Tetragonal MgAu2O4 from first principles

MgAu2O4 was built from BaAu2O4 (I41/a) by replacing Ba by Mg.

We optimised the atoms and lattice with plane-wave r2SCAN in our DFT code, keeping the symmetry. We then ran the hybrid HSE06 (VASP) on the result. For comparison we relaxed it with PBEsol (our DFT code).

Computing times, on virtual CPUs of a shared AMD EPYC server
Method | k-points | One run
r2SCAN (our DFT code) | 6×6×6 | 54 s on 1 CPU
PBEsol (our DFT code) | 6×6×6 | 38 s on 1 CPU
r2SCAN+D3(BJ) (our DFT code) | 6×6×6 | 37 s on 1 CPU
TASK (VASP) | 6×6×6 | not given
HSE06 (VASP) | 3×3×3 | not given
HISS+SOC (our DFT code) | 3×3×3 | 2.1 min on 4 CPUs
One run is the wall time to compute the 14-atom cell from scratch, at fixed geometry with those k-points, plus any analysis of its bands, orbitals and charges, which differs between methods. Semilocal runs correct the energies, forces and stresses of HISS+SOC (our DFT code) for a coarse k-mesh, and a single run's time leaves them out.

The crystal is tetragonal (I41/a). Its primitive cell in fractional coordinates:
a, b, c = 6.504, 6.504, 6.504 Å; α, β, γ = 128.05°, 128.05°, 76.54°
O 0.7708 0.6453 0.496
O 0.9792 0.6047 0.004
O 0.3953 0.3993 0.3744
O 0.3547 0.8507 0.1256
O 0.1493 0.2749 0.504
O 0.6007 0.9751 0.996
O 0.0249 0.0208 0.6256
O 0.7251 0.2292 0.8744
Mg 0.75 0.25 0.5
Mg 0 0 0
Au 0.875 0.625 0.25
Au 0.375 0.625 0.25
Au 0.375 0.625 0.75
Au 0.375 0.125 0.75

Mg has 8 O at 2.13 to 2.62 Å; Au has 4 O at 2.01 to 2.02 Å.

Property | r2SCAN | HSE06 | PBEsol
Band gap (eV) | 1.86 | 2.95 | 1.60
Formation energy (eV/atom) | −0.969 | n/a | −0.919
Volume per atom (Å³) | 11.84 | n/a | 11.72
Harmonic-mean electron mass (m_e) | 3.836 | n/a | 4.231
Harmonic-mean hole mass (m_e) | 0.89 | n/a | 0.88
Long-wavelength refractive index | n/a | n/a | 2.72

In r2SCAN the gap is direct; the valence edge is mainly Au d and O p; the conduction edge is mainly O p and Au d. The hybrid HISS+SOC in our DFT code disagrees on the harmonic-mean electron mass, giving 5.501 m_e.

At 0 K, PBEsol finds it unstable against strain.